Relaxed structures: Sn2GeSe6

In a sheet of Sn2GeSe6, a fraction x of the Se atoms was replaced by Te. Every composition used one cell of 9 atoms with 6 of these sites, and the atoms and the in-plane lattice relaxed.

A sheet of Sn2GeSe6, relaxed in PBE (GPAW):
9
Lattice="3.7872 0 0 -1.8936 9.8414 0 0 0 16.2523" pbc="T T F"
Se 0 4.385 6.508
Se 1.894 0.991 6.592
Se 1.894 7.764 6.579
Ge 0 0 8.126
Sn 1.894 3.247 8.105
Sn 0 6.594 8.148
Se 0 2.078 9.674
Se 1.894 5.456 9.744
Se 0 8.85 9.66

A sheet of Sn2GeTe2Se4, relaxed in PBE (GPAW):
9
Lattice="3.7509 0 0 -1.8754 10.2724 0 0 0 16.3395" pbc="T T F"
Te 1.875 1.108 6.33
Se 0 4.631 6.62
Se 1.875 8.051 6.595
Sn 0 6.924 8.135
Sn 1.875 3.381 8.171
Ge 1.875 10.237 8.204
Se 0 2.147 9.705
Se 0 9.218 9.686
Te 1.875 5.664 10.082

A sheet of Sn2GeTe3Se3, relaxed in PBE (GPAW):
9
Lattice="3.8458 0 0 -1.9229 10.2809 0 0 0 16.386" pbc="T T F"
Te 1.923 8.143 6.338
Se 0 4.563 6.593
Se 1.923 1.099 6.67
Sn 1.923 3.39 8.124
Ge 0 0.008 8.176
Sn 0 6.908 8.175
Se 0 9.205 9.646
Te 0 2.11 9.993
Te 1.923 5.697 10.021

A sheet of Sn2GeTe5Se, relaxed in PBE (GPAW):
9
Lattice="3.9153 0 0 -1.9576 10.5141 0 0 0 16.4791" pbc="T T F"
Te 0 4.655 6.434
Te 1.958 8.339 6.397
Se 1.958 1.128 6.708
Ge 0 0.054 8.158
Sn 1.958 3.404 8.249
Sn 0 7.067 8.201
Te 0 9.444 9.923
Te 0 2.153 10.044
Te 1.958 5.814 10.041

A sheet of Sn2GeTe6, relaxed in PBE (GPAW):
9
Lattice="3.9836 0 0 -1.9918 10.5415 0 0 0 16.5257" pbc="T T F"
Te 1.992 1.088 6.522
Te 0 4.717 6.457
Te 1.992 8.294 6.479
Ge 0 0 8.263
Sn 1.992 3.462 8.254
Sn 0 7.079 8.272
Te 0 2.247 10.046
Te 0 9.453 10.004
Te 1.992 5.825 10.068
